LuNiAs (P63/mmc)

This crystal was modelled from LaPdAs (P63/mmc) by replacing Pd by Ni, then replacing La by Lu.

How was it computed?
We optimised the atoms and lattice with plane-wave PBEsol in our DFT code, keeping the symmetry. For comparison we relaxed it with the hybrid HSE06 (our DFT code) and the machine-learned potential SevenNet-0.

Computing times, on virtual CPUs of a shared AMD EPYC server
Method | k-points | One run
PBEsol (our DFT code) | 10×10×5 | 34 s on 1 CPU
r2SCAN (our DFT code) | 10×10×5 | 33 s on 1 CPU
OFR2 (VASP) | 10×10×5 | not given
HSE06 (our DFT code) | 8×8×4 | 65 s on 8 CPUs
SevenNet-0 | n/a | under 1 s on 1 CPU
PBEsol+DMFT (w2dynamics) | 14×14×8 | not given
One run is the wall time to compute the 6-atom cell from scratch, at fixed geometry with those k-points, plus any analysis of its bands, orbitals and charges, which differs between methods. DMFT's k-points and times are for primitive cells, which can have fewer atoms, and one run covers its bands and all the iterations of its loop.

PBEsol: This metal's phonons change too much with the k-mesh or smearing to give. The properties listed below are for a state with no moment on Ni. HSE06 tends to make a metal's bands too wide and its moments too large, so a GGA is often nearer to measurement. The density of states is a broadened average over interpolated bands, and can be 20% or more from the value at the Fermi level itself.

Where are the atoms?
The crystal is hexagonal (P63/mmc). Its primitive cell in fractional coordinates:
a, b, c = 3.97, 3.97, 7.371 Å; α, β, γ = 90°, 90°, 120°
As 0.3333 0.6667 0.75
As 0.6667 0.3333 0.25
Ni 0.3333 0.6667 0.25
Ni 0.6667 0.3333 0.75
Lu 0 0 0
Lu 0 0 0.5

What does the calculation predict?
Formation energy (eV/atom): PBEsol gives −1.022, HSE06 gives −1.155, SevenNet-0 gives −1.009
Volume per atom (Å³): PBEsol gives 16.76, HSE06 gives 17.21, SevenNet-0 gives 17.54
Bulk modulus (GPa): PBEsol gives 124, SevenNet-0 gives 120
Density of states at E_F (states/eV per atom): PBEsol gives 0.36, HSE06 gives 0.25
Shear modulus (GPa): PBEsol gives 56, SevenNet-0 gives 28
Debye temperature from elasticity (K): PBEsol gives 305, SevenNet-0 gives 220

It has no band gap in PBEsol, and the states at the Fermi level are mainly Lu d and Ni d. It has none in HSE06 either. With 13×13×6 k-points in place of 10×10×5, PBEsol gives a density of states at E_F of 0.39 states/eV per atom. Dynamical mean-field theory (PBEsol+DMFT in w2dynamics; U = 8.5 eV and J = 0.93 eV on Ni d; a static U of 2 eV on As p; no 4f states) describes the paramagnet at 600 K. Such results depend on U and J, and some true Mott insulators stay metals. The paramagnet is a Fermi liquid. It has a mass enhancement of 1.1 and no large unscreened d moment.

What is known of its stability?
At 0 K, SevenNet-0 finds a vibration that is very soft or unstable.